Orthorhombic Ta2Nb2AsP3 from first principles

The starting structure is that of NbP (I4_1md), with 1/4 of the P replaced by As and 1/2 of the Nb replaced by Ta in one ordered arrangement.

We optimised the atoms and lattice with plane-wave r2SCAN in VASP, keeping the symmetry. We then ran AM05 (Quantum ESPRESSO) and all-electron PBEsol (FLEUR) on the result. For comparison we relaxed it with the machine-learned potential PET-MAD-S 1.6.

Computing times, on virtual CPUs of a shared server
Method | k-points | One run
r2SCAN (VASP) | 12×12×4 | not given
r2SCAN (GPAW) | 12×12×4 | 5.2 min on 8 CPUs
AM05 (Quantum ESPRESSO) | 12×12×4 | not given
PBEsol (FLEUR) | 12×12×4 | not given
LAK (VASP) | 12×12×4 | not given
PET-MAD-S 1.6 | n/a | under 1 s on 1 CPU
One run is the wall time to compute the 8-atom cell from scratch, at fixed geometry with those k-points, plus any analysis of its bands, orbitals and charges, which differs between methods.

The density of states is a broadened average over interpolated bands, and can be 20% or more from the value at the Fermi level itself. The formation energy's elemental references include orthorhombic P.

The crystal is orthorhombic (Pmm2). Its primitive cell in JSON:
{"lattice_angstrom": [[3.3498, 0.0, 0.0], [0.0, 3.3671, 0.0], [0.0, 0.0, 11.5185]], "species": ["P", "P", "P", "As", "Nb", "Nb", "Ta", "Ta"], "fractional": [[0.5, 0.0, 0.3362], [0.5, 0.5, 0.5826], [0.0, 0.5, 0.8293], [0.0, 0.0, 0.0833], [0.5, 0.5, 0.9939], [0.5, 0.0, 0.7476], [0.0, 0.0, 0.5012], [0.0, 0.5, 0.2565]]}

Property | Method and value
Formation energy (eV/atom) | r2SCAN gives −0.967, PET-MAD-S 1.6 gives −0.970
Bulk modulus (GPa) | PET-MAD-S 1.6 gives 169
Density of states within 0.4 eV of E_F (states/eV per atom) | r2SCAN gives 0.19, AM05 gives 0.23, PBEsol gives 0.23

At 0 K, PET-MAD-S 1.6 finds no imaginary vibration in a supercell of 32 atoms.